Relaxed structures: MgGeN2

One point defect at a time was put into MgGeN2: N vacancy (next to 3 Ge and 1 Mg); Ge-on-Mg antisite; N interstitial. The perfect cell has 28 atoms. Its lattice was held, and the atoms relaxed.

A neutral N vacancy (next to 3 Ge and 1 Mg) in MgGeN2 (R3m), 28-atom cell, relaxed in PBEsol (VASP):
{"group": "R3", "cell": {"a": 8.466, "c": 16.198}, "sites": [["Ge", "3a", 0, 0, 0.5091], ["Ge", "9b", 0.0491, 0.8084, 0.1717], ["Ge", "9b", 0.1423, 0.4302, 0.5095], ["Mg", "3a", 0, 0, 0.9971], ["Mg", "9b", 0.0459, 0.8088, 0.6638], ["Mg", "9b", 0.1429, 0.4293, 0.9964], ["N", "3a", 0, 0, 0.6178], ["N", "9b", 0.0428, 0.8106, 0.7958], ["N", "9b", 0.0472, 0.8103, 0.2809], ["N", "9b", 0.1418, 0.4341, 0.1288], ["N", "9b", 0.1433, 0.4283, 0.6189]]}

A neutral Ge-on-Mg antisite in MgGeN2 (R3m), 28-atom cell, relaxed in PBEsol (VASP):
{"group": "R3", "cell": {"a": 8.466, "c": 16.198}, "sites": [["Ge", "3a", 0, 0, 0.5094], ["Ge", "3a", 0, 0, 0.9917], ["Ge", "9b", 0.0491, 0.8075, 0.1727], ["Ge", "9b", 0.1444, 0.4295, 0.5057], ["Mg", "9b", 0.0454, 0.8079, 0.6648], ["Mg", "9b", 0.1463, 0.4308, 0.9975], ["N", "3a", 0, 0, 0.1191], ["N", "3a", 0, 0, 0.619], ["N", "9b", 0.0473, 0.8117, 0.7967], ["N", "9b", 0.0499, 0.8113, 0.2823], ["N", "9b", 0.1442, 0.4321, 0.1302], ["N", "9b", 0.1534, 0.4422, 0.6202]]}

A neutral N interstitial in MgGeN2 (R3m), 28-atom cell, spin-polarized, relaxed in PBEsol (VASP):
29
Lattice="1.5998 -4.6184 5.3993 3.1997 3.6947 5.3993 -4.7995 0.9237 5.3993" pbc="T T T"
N -0.075 0.013 2.094
N -1.628 -0.931 4.606
N 1.555 -0.946 4.591
N -0.006 1.853 4.592
Mg 1.638 0.936 5.215
Mg -0.031 -1.864 5.34
Mg -1.581 0.918 5.384
N 2.355 0.829 7.153
N 0.026 -1.825 7.502
N -1.701 0.868 7.502
N 1.094 1.193 7.482
Ge 1.603 -2.762 8.234
Ge -3.291 -0.04 8.233
Ge -1.595 2.721 8.184
Ge -1.559 -2.729 8.28
Ge 3.428 -0.16 8.252
Ge -0.161 -0.019 8.314
Ge 1.469 2.945 8.261
N -1.555 2.789 9.926
N -1.582 -2.778 10.042
N 3.206 -0.029 9.992
N -0.049 -0.011 10.067
Mg 1.584 -0.92 10.737
Mg -1.655 -0.931 10.784
Mg -0.037 1.846 10.791
Mg -1.585 4.591 10.766
N -1.55 -1.035 12.885
N 1.554 -0.804 12.87
N 0.13 1.827 12.918
